Relaxed structures: MnPSe4

In MnPSe4, one Se atom in 24 (next to 1 Mn and 2 P) was replaced by Cl or As. All runs used one cell of 36 atoms, in which the atoms and the lattice relaxed.

Cl substituting for Se (next to 1 Mn and 2 P) in MnPSe4 (C2/m), 1 in 24, spin-polarized, relaxed in rVV10:
36
Lattice="5.0764 -5.3516 6.014 -5.0764 -5.3516 -6.014 6.948 5.3516 -6.3303" pbc="T T T"
Cl 3.104 0 -10.299
P 1.25 -1.912 -9.189
Se 2.47 -1.768 -6.974
Mn 0.939 -3.563 -6.162
Mn 0.935 0 -6.164
Mn -5.015 -5.352 -6.009
Se 5.431 -3.57 -5.516
Se 5.42 0 -5.537
Se 5.431 3.57 -5.516
Se -0.6 -5.352 -5.396
Se -0.604 -1.78 -5.343
Se 8.068 -1.756 -4.131
Se 8.068 1.756 -4.131
Se 2.043 -7.134 -3.981
Se 2.043 -3.569 -3.981
Se 2.046 0 -3.972
P 6.591 0 -3.309
P 6.326 -3.44 -3.175
P 0.44 -5.352 -3.072
P 0.483 -1.797 -3.085
Se 4.846 -1.826 -2.359
Se 4.846 1.826 -2.359
Se 4.896 -5.352 -2.34
Se -1.117 -7.136 -2.194
Se -1.117 -3.567 -2.194
Se 7.546 -3.583 -0.96
Se 7.556 0 -0.96
Se 1.557 -8.905 -0.825
Se 1.536 -5.352 -0.838
Se 1.557 -1.799 -0.825
Mn 6.016 -1.789 -0.148
Mn 0.006 -7.137 -0.005
Mn 0.006 -3.566 -0.005
Se 4.473 -3.572 0.671
P 5.559 -3.554 2.929
Se 3.991 -5.352 3.886

As substituting for Se (next to 1 Mn and 2 P) in MnPSe4 (C2/m), 1 in 24, spin-polarized, relaxed in rVV10:
36
Lattice="5.0068 -5.3384 6.0244 -5.0068 -5.3384 -6.0244 6.8532 5.3384 -6.3381" pbc="T T T"
As 3 0 -10.171
P 1.489 -1.716 -9.303
Se 2.45 -1.793 -6.996
Mn 6.842 -1.778 -6.337
Mn 6.842 1.778 -6.337
Mn 0.915 -3.566 -6.179
Se 5.333 -3.561 -5.494
Se 5.322 0 -5.494
Se 5.333 3.561 -5.494
Se -0.608 -1.785 -5.366
Se -0.612 -5.338 -5.332
Se 7.975 -1.79 -4.147
Se 7.975 1.79 -4.147
Se 2.028 -7.108 -3.981
Se 2.028 -3.569 -3.981
Se 2.022 0 -3.983
P 6.495 -3.622 -3.278
P 6.349 0 -3.211
P 0.46 -5.338 -3.096
P 0.44 -1.769 -3.097
Se 4.83 -5.338 -2.359
Se 4.819 -1.743 -2.329
Se 4.819 1.743 -2.329
Se -1.127 -7.117 -2.192
Se -1.127 -3.559 -2.192
Se 7.457 -3.545 -0.972
Se 7.457 0 -0.982
Se 1.511 -8.898 -0.835
Se 1.515 -5.338 -0.822
Se 1.511 -1.779 -0.835
Mn 11.844 0 -0.321
Mn 5.926 -5.338 -0.168
Mn 5.922 -1.773 -0.154
Se 4.399 -3.553 0.658
P 5.447 -3.569 2.927
Se 3.868 -5.338 3.77
